Relaxed structures: Sc5GeTe4

Films of Sc5GeTe4 with (100) faces were cut to different thicknesses. Each has the bulk's composition, and bare surfaces. Indices refer to the conventional cell of the ordered crystal (I4/m). The in-plane lattice was held at the bulk's, and all atoms relaxed.

The (100) surface of Sc5GeTe4 (I4/m), 4.6 Å film, relaxed in r2SCAN:
10
Lattice="9.2479 0 0 0 5.7869 0 0 0 17.1503" pbc="T T F"
Te 8.574 0 6.474
Sc 8.56 2.893 7.118
Te 2.052 2.893 7.45
Sc 1.983 0 8.103
Ge 4.624 0 8.575
Sc 4.624 2.893 8.575
Sc 7.265 0 9.047
Te 7.196 2.893 9.7
Sc 0.688 2.893 10.032
Te 0.674 0 10.676

The (100) surface of Sc5GeTe4 (I4/m), 4.6 Å film, relaxed in PBEsol:
10
Lattice="9.1046 0 0 0 5.7101 0 0 0 17.1503" pbc="T T F"
Te 8.415 0 6.488
Sc 8.382 2.855 7.128
Te 2.004 2.855 7.432
Sc 1.912 0 8.083
Ge 4.552 0 8.575
Sc 4.552 2.855 8.575
Sc 7.193 0 9.067
Te 7.1 2.855 9.719
Sc 0.722 2.855 10.022
Te 0.689 0 10.663

The (100) surface of Sc5GeTe4 (I4/m), 13.7 Å film, relaxed in r2SCAN:
30
Lattice="9.2479 0 0 0 5.7869 0 0 0 26.2549" pbc="T T F"
Te 8.46 0 6.427
Sc 8.546 2.893 6.913
Te 1.991 2.893 7.484
Sc 1.976 0 7.794
Ge 4.566 0 8.408
Sc 4.56 2.893 8.671
Sc 7.095 0 9.116
Te 7.394 2.893 9.437
Te 0.813 0 10.362
Sc 0.89 2.893 10.549
Sc 3.759 0 10.987
Te 3.74 2.893 11.382
Te 6.442 0 12.212
Sc 6.764 2.893 12.236
Sc 0 0 13.127
Ge 0 2.893 13.127
Te 2.806 0 14.043
Sc 2.484 2.893 14.019
Te 5.508 2.893 14.873
Sc 5.489 0 15.267
Sc 8.357 2.893 15.706
Te 8.435 0 15.893
Te 1.854 2.893 16.818
Sc 2.153 0 17.139
Sc 4.688 2.893 17.584
Ge 4.682 0 17.847
Sc 7.272 0 18.461
Te 7.257 2.893 18.771
Sc 0.702 2.893 19.342
Te 0.788 0 19.828

The (100) surface of Sc5GeTe4 (I4/m), 13.7 Å film, relaxed in PBEsol:
30
Lattice="9.1046 0 0 0 5.7101 0 0 0 26.2549" pbc="T T F"
Te 8.288 0 6.532
Sc 8.394 2.855 6.994
Te 1.957 2.855 7.559
Sc 1.904 0 7.867
Ge 4.496 0 8.446
Sc 4.492 2.855 8.734
Sc 6.989 0 9.233
Te 7.292 2.855 9.504
Te 0.757 0 10.4
Sc 0.925 2.855 10.546
Sc 3.663 0 11.013
Te 3.707 2.855 11.419
Te 6.321 0 12.247
Sc 6.632 2.855 12.245
Sc 0 0 13.127
Ge 0 2.855 13.127
Te 2.784 0 14.007
Sc 2.473 2.855 14.01
Te 5.397 2.855 14.836
Sc 5.442 0 15.242
Sc 8.18 2.855 15.708
Te 8.348 0 15.855
Te 1.813 2.855 16.751
Sc 2.116 0 17.022
Sc 4.612 2.855 17.521
Ge 4.608 0 17.809
Sc 7.201 0 18.388
Te 7.147 2.855 18.696
Sc 0.71 2.855 19.261
Te 0.816 0 19.722

The (100) surface of Sc5GeTe4 (I4/m), 18.2 Å film, relaxed in r2SCAN:
40
Lattice="9.2479 0 0 0 5.7869 0 0 0 30.8072" pbc="T T F"
Te 8.465 0 6.414
Sc 8.565 2.893 6.904
Te 2.017 2.893 7.425
Sc 1.977 0 7.779
Ge 4.566 0 8.393
Sc 4.553 2.893 8.672
Sc 7.091 0 9.102
Te 7.396 2.893 9.412
Te 0.802 0 10.336
Sc 0.926 2.893 10.454
Sc 3.74 0 10.963
Te 3.742 2.893 11.368
Te 6.433 0 12.182
Sc 6.741 2.893 12.203
Ge 0.01 2.893 13.035
Sc 9.234 0 13.108
Te 2.821 0 13.942
Sc 2.469 2.893 13.975
Te 5.502 2.893 14.9
Sc 5.461 0 15.28
Sc 8.41 2.893 15.528
Te 8.37 0 15.908
Sc 2.155 0 16.832
Te 1.803 2.893 16.865
Sc 4.638 2.893 17.699
Ge 4.614 0 17.773
Sc 7.13 0 18.604
Te 7.439 2.893 18.626
Te 0.882 0 19.439
Sc 0.883 2.893 19.845
Sc 3.698 0 20.353
Te 3.822 2.893 20.471
Te 6.476 0 21.396
Sc 6.781 2.893 21.705
Sc 0.071 0 22.135
Ge 0.057 2.893 22.415
Sc 2.647 2.893 23.029
Te 2.607 0 23.382
Sc 5.307 0 23.903
Te 5.407 2.893 24.393

The (100) surface of Sc5GeTe4 (I4/m), 18.2 Å film, relaxed in PBEsol:
40
Lattice="9.1046 0 0 0 5.7101 0 0 0 30.8072" pbc="T T F"
Te 8.299 0 6.555
Sc 8.42 2.855 7.018
Te 1.993 2.855 7.523
Sc 1.906 0 7.893
Ge 4.503 0 8.456
Sc 4.486 2.855 8.782
Sc 6.987 0 9.251
Te 7.3 2.855 9.514
Te 0.749 0 10.419
Sc 0.969 2.855 10.474
Sc 3.653 0 11.006
Te 3.706 2.855 11.461
Sc 6.622 2.855 12.246
Te 6.316 0 12.254
Ge 0.029 2.855 13.059
Sc 9.097 0 13.157
Te 2.797 0 13.921
Sc 2.465 2.855 14.054
Te 5.412 2.855 14.897
Sc 5.383 0 15.265
Sc 8.274 2.855 15.542
Te 8.245 0 15.91
Sc 2.087 0 16.753
Te 1.755 2.855 16.886
Ge 4.523 0 17.748
Sc 4.56 2.855 17.65
Sc 7.035 0 18.562
Te 7.341 2.855 18.554
Te 0.847 0 19.346
Sc 0.899 2.855 19.801
Sc 3.583 0 20.333
Te 3.803 2.855 20.389
Te 6.357 0 21.293
Sc 6.67 2.855 21.556
Sc 0.066 0 22.025
Ge 0.049 2.855 22.351
Sc 2.646 2.855 22.915
Te 2.559 0 23.285
Sc 5.237 0 23.789
Te 5.358 2.855 24.252
